Relaxed structures: Fe2Si

In Fe2Si, every Fe atom was replaced by Co or Ni. Each began in the structure of Fe2Si, and the atoms and the lattice relaxed within its symmetry.

Fe2Si (P-3m1), spin-polarized, relaxed in AM05 (SIESTA):
{"group": "P-3m1", "cell": {"a": 3.884, "c": 4.776}, "sites": [["Fe", "1a", 0, 0, 0], ["Fe", "1b", 0, 0, 0.5], ["Fe", "2d", "1/3", "2/3", 0.1772], ["Si", "2d", "1/3", "2/3", 0.6791]]}

Co2Si (P63/mmc), unstable to distortion according to a learned potential, relaxed in HSE06 (our DFT code):
{"group": "P6_3/mmc", "cell": {"a": 3.827, "c": 4.807}, "sites": [["Co", "2a", 0, 0, 0], ["Co", "2c", "1/3", "2/3", 0.25], ["Si", "2d", "1/3", "2/3", 0.75]]}

Ni2Si (P63/mmc), unstable to distortion according to a learned potential, relaxed in PBEsol (our DFT code):
{"group": "P6_3/mmc", "cell": {"a": 3.869, "c": 4.915}, "sites": [["Ni", "2a", 0, 0, 0], ["Ni", "2c", "1/3", "2/3", 0.25], ["Si", "2d", "1/3", "2/3", 0.75]]}

Ni2Si (P63/mmc), unstable to distortion according to a learned potential, relaxed in HSE06 (our DFT code):
{"group": "P6_3/mmc", "cell": {"a": 3.854, "c": 4.956}, "sites": [["Ni", "2a", 0, 0, 0], ["Ni", "2c", "1/3", "2/3", 0.25], ["Si", "2d", "1/3", "2/3", 0.75]]}

Ni2Si (P63/mmc), unstable to distortion according to a learned potential, relaxed in AM05 (SIESTA):
{"group": "P6_3/mmc", "cell": {"a": 3.875, "c": 4.897}, "sites": [["Ni", "2a", 0, 0, 0], ["Ni", "2c", "1/3", "2/3", 0.25], ["Si", "2d", "1/3", "2/3", 0.75]]}
